Relaxed structures: In3GaSe4

In In3GaSe4, every Se atom was replaced by S or Te. Each began in the structure of In3GaSe4, and the atoms and the lattice relaxed within its symmetry.

In3GaS4 (Pm), relaxed in r2SCAN+D3(BJ) (VASP):
{"group": "Pm", "cell": {"a": 6.581, "b": 3.788, "c": 8.325, "beta": 105.29}, "sites": [["Ga", "1b", 0.6095, 0.5, 0.3448], ["In", "1a", 0.1173, 0, 0.3366], ["In", "1a", 0.9991, 0, 0.9917], ["In", "1b", 0.5019, 0.5, 0.0162], ["S", "1a", 0.613, 0, 0.8602], ["S", "1a", 0.8079, 0, 0.4673], ["S", "1b", 0.1223, 0.5, 0.8462], ["S", "1b", 0.3445, 0.5, 0.4832]]}

In3GaTe4 (Pm), relaxed in PBE+D3(BJ) (VASP):
{"group": "Pm", "cell": {"a": 7.386, "b": 4.263, "c": 8.922, "beta": 106.08}, "sites": [["Ga", "1b", 0.6063, 0.5, 0.3324], ["In", "1a", 0.0041, 0, 0.0036], ["In", "1a", 0.1135, 0, 0.327], ["In", "1b", 0.5044, 0.5, 0.0248], ["Te", "1a", 0.6117, 0, 0.8545], ["Te", "1a", 0.8134, 0, 0.4748], ["Te", "1b", 0.119, 0.5, 0.8399], ["Te", "1b", 0.343, 0.5, 0.4893]]}

In3GaS4 (Pm), held on the lattice of In3GaSe4, relaxed in r2SCAN+D3(BJ) (VASP):
{"group": "Pm", "cell": {"a": 6.856, "b": 3.951, "c": 8.634, "beta": 105.36}, "sites": [["Ga", "1b", 0.6069, 0.5, 0.337], ["In", "1a", 0.0005, 0, 0.9982], ["In", "1a", 0.1165, 0, 0.3341], ["In", "1b", 0.5033, 0.5, 0.0177], ["S", "1a", 0.6207, 0, 0.8783], ["S", "1a", 0.8004, 0, 0.449], ["S", "1b", 0.127, 0.5, 0.8671], ["S", "1b", 0.3401, 0.5, 0.4649]]}

In3GaS4 (Pm), held on the lattice of In3GaSe4, relaxed in PBE+D3(BJ) (VASP):
{"group": "Pm", "cell": {"a": 6.882, "b": 3.967, "c": 8.519, "beta": 105.61}, "sites": [["Ga", "1b", 0.6081, 0.5, 0.3402], ["In", "1a", 0.1172, 0, 0.3372], ["In", "1a", 0.9994, 0, 0.9948], ["In", "1b", 0.5026, 0.5, 0.0147], ["S", "1a", 0.6184, 0, 0.8713], ["S", "1a", 0.8028, 0, 0.456], ["S", "1b", 0.125, 0.5, 0.8601], ["S", "1b", 0.3419, 0.5, 0.4718]]}
